Crystal record: Eu3Ni3Sb4 (I-43d)

The starting structure is that of Tb3Cu3Sb4 (I-43d), with Tb replaced by Eu, and Cu replaced by Ni.

Method
VASP relaxed the atoms and the lattice in PBE+U, with PBE PAW potentials (Ni_pv, Sb, Eu), a 520 eV cutoff, Gaussian smearing of 0.1 eV, U = 6 eV on Eu f and 4×4×4 k-points along the computed cell's own vectors. The spins are collinear and spin–orbit coupling is left out, so no moment has an orbital part. An atom's moment is the part within a sphere round it, so the atoms' moments needn't add up to the cell's. In a test, a search of spin orders like the one below ended with antiparallel spins for three in four known antiferromagnets, and with parallel ones for seven in eight ferromagnets.

Computing times, on virtual CPUs of a shared server
Method | k-points | Work | Runs | Total CPU time
PBE+U (VASP) | 4×4×4 | 1 cell of 20 atoms, relaxed | 6 | 88 h
A total includes any relaxation, mostly from another method's geometry, and further runs for band edges, spin states, other properties or references, whose cells and meshes can differ.

The PBE+U formation energy is against the pure elements, each relaxed by the same method, and has no fitted corrections. In a test on known compounds, such values lay typically 0.05 eV per atom from measured enthalpies, and over 0.18 in one case of ten. It doesn't show whether the crystal is stable against other compounds.

Results
Property | Method and value
Net spin moment of the 20-atom cell | PBE+U gives 0.00 μB
Formation energy | PBE+U gives −0.534 eV/atom
Volume | PBE+U gives 23.46 Å³ per atom

In PBE+U the state given has antiparallel spins that cancel, and no gap or one of under 0.1 eV. Its spins started with sizes of 7 μB on Eu. The crystal was first relaxed from a start with the spin of Eu opposed to those of the 3d metals, and two other patterns of signs were then tried at that geometry. The lower lay 7 meV per atom of Eu below the first state, so it was relaxed in its turn and is the one given. The first had parallel spins, with a net moment of 42.34 μB for this cell. So small a difference leaves the true order open. The relaxation kept the symmetry of the atoms and their starting spins. Any distortions of under 0.02 Å were then averaged out.

Structure
The crystal is cubic (I-43d). Its 20-atom cell in POSCAR format:
Eu3Ni3Sb4
1.0
-4.895 4.895 4.895
4.895 -4.895 4.895
4.895 4.895 -4.895
Ni Sb Eu
6 8 6
Direct
0.375 0.25 0.625
0.125 0.75 0.875
0.25 0.625 0.375
0.75 0.875 0.125
0.625 0.375 0.25
0.875 0.125 0.75
0.6416 0.5 0
0.5 0 0.6416
0 0.6416 0.5
0.8584 0.8584 0.8584
0.5 0 0.1416
0.1416 0.5 0
0 0.1416 0.5
0.3584 0.3584 0.3584
0.875 0.25 0.125
0.625 0.75 0.375
0.25 0.125 0.875
0.75 0.375 0.625
0.125 0.875 0.25
0.375 0.625 0.75

Spin moments in μB, in the same order of atoms:
PBE+U: 0.02 0.02 0.00 0.00 −0.02 −0.02 0.00 0.00 0.00 0.00 0.00 0.00 0.00 0.00 6.70 6.70 6.69 −6.69 −6.70 −6.70